Relaxed structures: InPbTe2

In InPbTe2, one In atom in 7 was replaced by Zn, Sn or Sb. All runs used one cell of 28 atoms, in which the atoms and the lattice relaxed.

Zn substituting for In in InPbTe2 (R-3m), 1 in 7, relaxed in PBE (VASP):
{"group": "R-3", "cell": {"a": 11.854, "c": 22.517}, "sites": [["In", "18f", 0.0513, 0.2405, 0.667], ["Pb", "3b", 0, 0, 0.5], ["Pb", "18f", 0.0422, 0.2391, 0.1675], ["Te", "6c", 0, 0, 0.2531], ["Te", "18f", 0.0405, 0.2217, 0.9234], ["Te", "18f", 0.0495, 0.2393, 0.4126], ["Zn", "3a", 0, 0, 0]]}

Sn substituting for In in InPbTe2 (R-3m), 1 in 7, relaxed in PBE (VASP):
{"group": "R-3", "cell": {"a": 11.972, "c": 22.592}, "sites": [["In", "18f", 0.0469, 0.8098, 0.6663], ["Pb", "3b", 0, 0, 0.5], ["Pb", "18f", 0.0478, 0.8097, 0.1666], ["Sn", "3a", 0, 0, 0], ["Te", "6c", 0, 0, 0.2533], ["Te", "18f", 0.0472, 0.809, 0.4132], ["Te", "18f", 0.0484, 0.8088, 0.92]]}

Sb substituting for In in InPbTe2 (R-3m), 1 in 7, relaxed in PBE (VASP):
{"group": "R-3", "cell": {"a": 11.996, "c": 22.587}, "sites": [["In", "18f", 0.0464, 0.8124, 0.6664], ["Pb", "3b", 0, 0, 0.5], ["Pb", "18f", 0.0482, 0.8088, 0.1658], ["Sb", "3a", 0, 0, 0], ["Te", "6c", 0, 0, 0.2511], ["Te", "18f", 0.0441, 0.812, 0.921], ["Te", "18f", 0.0487, 0.8089, 0.4137]]}
